RbPtCrF7 (Cmcm)

The starting structure is that of RbMnZrF7 (Cmcm), with Mn replaced by Cr, and Zr replaced by Pt.

Method
VASP relaxed the atoms and the lattice in PBE+U, with PBE PAW potentials (F, Cr_pv, Rb_sv, Pt), a 520 eV cutoff, Gaussian smearing of 0.05 eV, U = 3.7 eV on Cr d and 4×4×3 k-points along the computed cell's own vectors. r2SCAN was run once at that geometry, with no U, from the same starting spins. Its potential for Cr has the 3p shell in the core. The spins are collinear and spin–orbit coupling is left out, so no moment has an orbital part. An atom's moment is the part within a sphere round it, so the atoms' moments needn't add up to the cell's. In a test, such moments on V to Ni lay typically 0.2 to 0.4 μB from measured ordered moments. In a test, a search of spin orders like the one below ended with antiparallel spins for three in four known antiferromagnets, and with parallel ones for seven in eight ferromagnets.

Computing times, on virtual CPUs of a shared Intel Xeon server
Method | k-points | Work | Runs | Total CPU time
PBE+U (VASP) | 4×4×3 | 1 cell of 20 atoms, relaxed | 3 | 2.6 h
r2SCAN (VASP) | 4×4×3 | 1 cell of 20 atoms, fixed geometry | 1 | 90 min
A total includes any relaxation, mostly from another method's geometry, and further runs for band edges, spin states, other properties or references, whose cells and meshes can differ.

A machine-learned potential finds that the relaxed structure, once disturbed, distorts and gains about 82 meV per atom or more. The PBE+U formation energy is against the pure elements, each relaxed by the same method but with no U on Cr. It includes the fitted corrections of Wang et al. (2021) that the Materials Project uses: −0.462 eV for each F and −1.999 eV for each Cr. In a test on known compounds, such values lay typically 0.05 eV per atom from measured enthalpies, and over 0.18 in one case of ten. It doesn't show whether the crystal is stable against other compounds.

Structure
The crystal is orthorhombic (Cmcm). Its 20-atom cell in POSCAR format:
RbPtCrF7
1.0
3.2083 -6.1446 0
3.2083 6.1446 0
0 0 7.9494
F Cr Rb Pt
14 2 2 2
Direct
0.8544 0.5264 0.75
0.1456 0.4736 0.25
0.1562 0.4388 0.75
0.8212 0.1788 0.5021
0.4736 0.1456 0.75
0.8212 0.1788 0.9979
0.1788 0.8212 0.0021
0.8438 0.5612 0.25
0.5264 0.8544 0.25
0.0049 0.9951 0.25
0.9951 0.0049 0.75
0.1788 0.8212 0.4979
0.5612 0.8438 0.75
0.4388 0.1562 0.25
0.1617 0.8383 0.25
0.8383 0.1617 0.75
0.5 0.5 0.5
0.5 0.5 0
0.8258 0.1742 0.25
0.1742 0.8258 0.75

Spin moments in μB, in the same order of atoms:
PBE+U: 0.01 0.01 0.04 0.02 0.01 0.02 0.02 0.04 0.01 0.06 0.06 0.02 0.04 0.04 3.00 3.00 0.00 0.00 0.69 0.69
r2SCAN: 0.01 0.01 0.05 0.02 0.01 0.02 0.02 0.05 0.01 0.07 0.07 0.02 0.05 0.05 2.94 2.94 0.00 0.00 0.75 0.75

Results
Property | Method and value
Net spin moment of the 20-atom cell | PBE+U gives 8.00 μB, r2SCAN gives 8.00 μB
Formation energy | PBE+U gives −2.338 eV/atom
Volume | PBE+U gives 15.67 Å³ per atom

In PBE+U the state given has parallel spins, and a gap at the computed k-points. Its spins started with sizes of 4 μB on Cr. The crystal was first relaxed from a start with parallel spins, and one other pattern of signs was then tried at that geometry. The first state is the one given. The other had antiparallel spins that cancel, and lay 222 meV per atom of Cr above it. An order that wasn't tried may lie lower. The relaxation kept the symmetry of the atoms and their starting spins. Any distortions of under 0.02 Å were then averaged out.